WAlN2 (Cm)

This crystal was built from WMoN2 (Cm; itself made from MoN by substitution) by replacing Mo by Al.

The geometry is from PBE (our DFT code, 420 eV cutoff) under symmetry constraints. Values from the machine-learned potential PET-OMat-S follow a separate relaxation.

Computing times, on virtual CPUs of a shared Intel Xeon (Granite Rapids) server
Method | k-points | One run
PBE (our DFT code) | 11×11×5 | 4.6 min on 1 CPU
r2SCAN+rVV10 (VASP) | 11×11×5 | not given
PET-OMat-S | n/a | under 1 s on 1 CPU
One run is the wall time to compute the 12-atom cell from scratch, at fixed geometry with those k-points, plus any analysis of its bands, orbitals and charges, which differs between methods.

A machine-learned potential finds that this structure, once disturbed, distorts and gains at least 11 meV per atom. The density of states is a broadened average over interpolated bands, and can be 20% or more from the value at the Fermi level itself.

data_WAlN2
_symmetry_space_group_name_H-M 'Cm'
_symmetry_Int_Tables_number 8
_cell_length_a 11.675
_cell_length_b 2.82
_cell_length_c 7.519
_cell_angle_alpha 90
_cell_angle_beta 110.79
_cell_angle_gamma 90
loop_
_atom_site_label
_atom_site_fract_x
_atom_site_fract_y
_atom_site_fract_z
N1 0.4691 0 0.1918
N2 0.8767 0 0.4598
N3 0.1245 0 0.53
N4 0.5166 0 0.8294
N5 0.8124 0 0.8688
N6 0.2022 0 0.1398
Al1 0.9963 0 0.0066
Al2 0.8347 0 0.1555
Al3 0.4986 0 0.4821
W1 0.6797 0 0.35
W2 0.325 0 0.648
W3 0.1642 0 0.8383

At 0 K, PET-OMat-S finds it unstable, with imaginary vibration in a supercell of 24 atoms (down to 176i cm⁻¹).

Property | PBE | PET-OMat-S
Formation energy (eV/atom) | −0.475 | −0.571
Volume per atom (Å³) | 9.64 | 9.67
Bulk modulus (GPa) | n/a | 281
Density of states within 0.4 eV of E_F (states/eV per atom) | 0.20 | n/a

It has no band gap in PBE, and the states at the Fermi level are mainly W d.